Relaxed structures: AuGaO3

In AuGaO3, every Ga atom was replaced by Al, Sc or In. Each began in the structure of AuGaO3, and the atoms and the lattice relaxed within its symmetry.

AuAlO3 (C2/c), held on the lattice of AuGaO3, relaxed in PBE (VASP):
{"group": "C2/c", "cell": {"a": 4.102, "b": 10.587, "c": 6.085, "beta": 105.46}, "sites": [["Al", "4e", 0, 0.4754, 0.75], ["Au", "4d", 0.25, 0.25, 0.5], ["O", "4e", 0, 0.1275, 0.25], ["O", "8f", 0.0769, 0.3953, 0.0448]]}
